Relaxed structures: Mn3Sn

Hydrostatic pressure was applied to Mn3Sn. The atoms and the lattice relaxed at each pressure.

Mn3Sn (P63/mmc), spin-polarized, relaxed in rVV10 (our DFT code):
{"group": "P6_3/mmc", "cell": {"a": 5.467, "c": 4.332}, "sites": [["Mn", "6h", 0.151, 0.3019, 0.75], ["Sn", "2c", "1/3", "2/3", 0.25]]}

Mn3Sn (P63/mmc), at 2 GPa, spin-polarized, relaxed in PBEsol (VASP):
{"group": "P6_3/mmc", "cell": {"a": 5.346, "c": 4.234}, "sites": [["Mn", "6h", 0.1513, 0.3025, 0.75], ["Sn", "2c", "1/3", "2/3", 0.25]]}

Mn3Sn (P63/mmc), at 2 GPa, spin-polarized, relaxed in rVV10 (our DFT code):
{"group": "P6_3/mmc", "cell": {"a": 5.442, "c": 4.316}, "sites": [["Mn", "6h", 0.1514, 0.3028, 0.75], ["Sn", "2c", "1/3", "2/3", 0.25]]}

Mn3Sn (P63/mmc), at 4 GPa, spin-polarized, relaxed in PBEsol (VASP):
{"group": "P6_3/mmc", "cell": {"a": 5.326, "c": 4.22}, "sites": [["Mn", "6h", 0.1516, 0.3032, 0.75], ["Sn", "2c", "1/3", "2/3", 0.25]]}

Mn3Sn (P63/mmc), at 4 GPa, spin-polarized, relaxed in rVV10 (our DFT code):
{"group": "P6_3/mmc", "cell": {"a": 5.419, "c": 4.301}, "sites": [["Mn", "6h", 0.1518, 0.3036, 0.75], ["Sn", "2c", "1/3", "2/3", 0.25]]}

Mn3Sn (P63/mmc), at 4 GPa, spin-polarized, relaxed in r2SCAN (our DFT code) (doubtful):
{"group": "P6_3/mmc", "cell": {"a": 5.654, "c": 4.53}, "sites": [["Mn", "6h", 0.1637, 0.3273, 0.75], ["Sn", "2c", "1/3", "2/3", 0.25]]}

Mn3Sn (P63/mmc), at 6 GPa, spin-polarized, relaxed in PBEsol (VASP):
{"group": "P6_3/mmc", "cell": {"a": 5.307, "c": 4.207}, "sites": [["Mn", "6h", 0.1518, 0.3037, 0.75], ["Sn", "2c", "1/3", "2/3", 0.25]]}

Mn3Sn (P63/mmc), at 6 GPa, spin-polarized, relaxed in rVV10 (our DFT code):
{"group": "P6_3/mmc", "cell": {"a": 5.398, "c": 4.287}, "sites": [["Mn", "6h", 0.1522, 0.3043, 0.75], ["Sn", "2c", "1/3", "2/3", 0.25]]}

Mn3Sn (P63/mmc), at 6 GPa, spin-polarized, relaxed in r2SCAN (our DFT code) (doubtful):
{"group": "P6_3/mmc", "cell": {"a": 5.609, "c": 4.497}, "sites": [["Mn", "6h", 0.1637, 0.3275, 0.75], ["Sn", "2c", "1/3", "2/3", 0.25]]}
